Relaxed structures: TaNbMoP3

In TaNbMoP3, a fraction x of the Mo atoms was replaced by W. Every composition used one cell of 12 atoms with 2 of these sites, and the atoms and the lattice relaxed.

TaNbMoP3 (Amm2), relaxed in PBE (SIESTA):
{"group": "Amm2", "cell": {"a": 6.582, "b": 3.298, "c": 17.184}, "sites": [["Mo", "2b", 0.5, 0, 0.0007], ["Mo", "2b", 0.5, 0, 0.6662], ["Nb", "2a", 0, 0, 0.0014], ["Nb", "2a", 0, 0, 0.6653], ["P", "4c", 0.2521, 0, 0.8902], ["P", "4c", 0.2544, 0, 0.2211], ["P", "4c", 0.2575, 0, 0.5555], ["Ta", "2a", 0, 0, 0.3333], ["Ta", "2b", 0.5, 0, 0.333]]}

Ta2Nb2MoWP6 (Amm2), relaxed in PBEsol (VASP):
{"group": "Amm2", "cell": {"a": 6.527, "b": 3.258, "c": 16.993}, "sites": [["Mo", "2b", 0.5, 0, 0.3339], ["Nb", "2a", 0, 0, 0.3345], ["Nb", "2a", 0, 0, 0.9988], ["P", "4c", 0.2518, 0, 0.1097], ["P", "4c", 0.2544, 0, 0.7791], ["P", "4c", 0.2575, 0, 0.4443], ["Ta", "2a", 0, 0, 0.6668], ["Ta", "2b", 0.5, 0, 0.6669], ["W", "2b", 0.5, 0, 0.9996]]}

Ta2Nb2MoWP6 (Amm2), relaxed in PBE (SIESTA):
{"group": "Amm2", "cell": {"a": 6.581, "b": 3.298, "c": 17.195}, "sites": [["Mo", "2b", 0.5, 0, 0.6663], ["Nb", "2a", 0, 0, 0.0012], ["Nb", "2a", 0, 0, 0.6655], ["P", "4c", 0.2519, 0, 0.89], ["P", "4c", 0.2541, 0, 0.2212], ["P", "4c", 0.2576, 0, 0.5557], ["Ta", "2a", 0, 0, 0.3332], ["Ta", "2b", 0.5, 0, 0.333], ["W", "2b", 0.5, 0, 0.0004]]}

TaNbWP3 (Amm2), relaxed in PBEsol (VASP):
{"group": "Amm2", "cell": {"a": 6.53, "b": 3.259, "c": 16.989}, "sites": [["Nb", "2a", 0, 0, 0.3347], ["Nb", "2a", 0, 0, 0.9988], ["P", "4c", 0.2518, 0, 0.1097], ["P", "4c", 0.2545, 0, 0.7789], ["P", "4c", 0.2568, 0, 0.4446], ["Ta", "2a", 0, 0, 0.6666], ["Ta", "2b", 0.5, 0, 0.6667], ["W", "2b", 0.5, 0, 0.3341], ["W", "2b", 0.5, 0, 0.9994]]}

TaNbWP3 (Amm2), relaxed in PBE (SIESTA):
{"group": "Amm2", "cell": {"a": 6.582, "b": 3.299, "c": 17.191}, "sites": [["Nb", "2a", 0, 0, 0.0012], ["Nb", "2a", 0, 0, 0.6653], ["P", "4c", 0.2518, 0, 0.8901], ["P", "4c", 0.2545, 0, 0.2213], ["P", "4c", 0.2569, 0, 0.5554], ["Ta", "2a", 0, 0, 0.3334], ["Ta", "2b", 0.5, 0, 0.3332], ["W", "2b", 0.5, 0, 0.0006], ["W", "2b", 0.5, 0, 0.666]]}
